Relaxed structures: Mg2Zn3O5

In Mg2Zn3O5, a fraction x of the Mg atoms was replaced by Cd. Every composition used one cell of 10 atoms with 2 of these sites, and the atoms and the lattice relaxed.

Mg2Zn3O5 (Cm), relaxed in PBEsol (VASP):
{"group": "Cm", "cell": {"a": 10.67, "b": 3.238, "c": 7.896, "beta": 119.66}, "sites": [["Mg", "2a", 0.1979, 0, 0.7971], ["Mg", "2a", 0.2986, 0.5, 0.1998], ["O", "2a", 0.1005, 0.5, 0.6507], ["O", "2a", 0.2024, 0, 0.0499], ["O", "2a", 0.3002, 0.5, 0.4501], ["O", "2a", 0.3993, 0, 0.851], ["O", "2a", 0.4991, 0.5, 0.2495], ["Zn", "2a", 0.0025, 0, 0.0006], ["Zn", "2a", 0.0995, 0.5, 0.3999], ["Zn", "2a", 0.4, 0, 0.6014]]}

MgCdZn3O5 (Cm), relaxed in PBEsol (VASP):
{"group": "Cm", "cell": {"a": 10.917, "b": 3.287, "c": 8.08, "beta": 119.56}, "sites": [["Cd", "2a", 0.3018, 0.5, 0.2045], ["Mg", "2a", 0.1923, 0, 0.7837], ["O", "2a", 0.0195, 0, 0.2546], ["O", "2a", 0.0968, 0.5, 0.6428], ["O", "2a", 0.1814, 0, 0.0177], ["O", "2a", 0.3079, 0.5, 0.4784], ["O", "2a", 0.3935, 0, 0.8536], ["Zn", "2a", 0.1057, 0.5, 0.4042], ["Zn", "2a", 0.407, 0, 0.617], ["Zn", "2a", 0.4941, 0.5, 0.9935]]}

MgCdZn3O5 (Cm), relaxed in PBE+D3(BJ) (CP2K):
{"group": "Cm", "cell": {"a": 11.014, "b": 3.316, "c": 8.159, "beta": 119.43}, "sites": [["Cd", "2a", 0.3016, 0.5, 0.2041], ["Mg", "2a", 0.1924, 0, 0.7845], ["O", "2a", 0.0196, 0, 0.2545], ["O", "2a", 0.0971, 0.5, 0.6431], ["O", "2a", 0.1814, 0, 0.0181], ["O", "2a", 0.3079, 0.5, 0.4784], ["O", "2a", 0.3935, 0, 0.8534], ["Zn", "2a", 0.1057, 0.5, 0.4042], ["Zn", "2a", 0.407, 0, 0.6166], ["Zn", "2a", 0.4939, 0.5, 0.9933]]}

Cd2Zn3O5 (Cm), relaxed in PBEsol (VASP):
{"group": "Cm", "cell": {"a": 11.237, "b": 3.336, "c": 8.252, "beta": 119.97}, "sites": [["Cd", "2a", 0.196, 0, 0.786], ["Cd", "2a", 0.312, 0.5, 0.2234], ["O", "2a", 0.0159, 0, 0.2471], ["O", "2a", 0.072, 0.5, 0.6086], ["O", "2a", 0.1921, 0, 0.0465], ["O", "2a", 0.2987, 0.5, 0.4808], ["O", "2a", 0.4133, 0, 0.8595], ["Zn", "2a", 0.0034, 0, 0.9992], ["Zn", "2a", 0.0996, 0.5, 0.39], ["Zn", "2a", 0.397, 0, 0.609]]}

Cd2Zn3O5 (Cm), relaxed in PBE+D3(BJ) (CP2K):
{"group": "Cm", "cell": {"a": 11.35, "b": 3.368, "c": 8.332, "beta": 119.95}, "sites": [["Cd", "2a", 0.1958, 0, 0.7859], ["Cd", "2a", 0.3119, 0.5, 0.223], ["O", "2a", 0.0161, 0, 0.2472], ["O", "2a", 0.0718, 0.5, 0.6082], ["O", "2a", 0.192, 0, 0.0465], ["O", "2a", 0.2988, 0.5, 0.481], ["O", "2a", 0.4134, 0, 0.8596], ["Zn", "2a", 0.0034, 0, 0.9993], ["Zn", "2a", 0.0998, 0.5, 0.3899], ["Zn", "2a", 0.397, 0, 0.6093]]}
